Relaxed structures: VOSe

In VOSe, every Se atom was replaced by S or Te. Each began in the structure of VOSe, and the atoms and the lattice relaxed within its symmetry.

VOTe (Cmmm), spin-polarized, relaxed in PBEsol (VASP):
{"group": "Cmmm", "cell": {"a": 6.372, "b": 9.865, "c": 3.064}, "sites": [["O", "4h", 0.1993, 0, 0.5], ["Te", "4i", 0, 0.278, 0], ["V", "2a", 0, 0, 0], ["V", "2c", 0, 0.5, 0.5]]}

VOTe (Cmmm), held on the lattice of VOSe, spin-polarized, relaxed in PBEsol (VASP):
{"group": "Cmmm", "cell": {"a": 6.416, "b": 8.914, "c": 2.924}, "sites": [["O", "4h", 0.2002, 0, 0.5], ["Te", "4i", 0, 0.2761, 0], ["V", "2a", 0, 0, 0], ["V", "2c", 0, 0.5, 0.5]]}
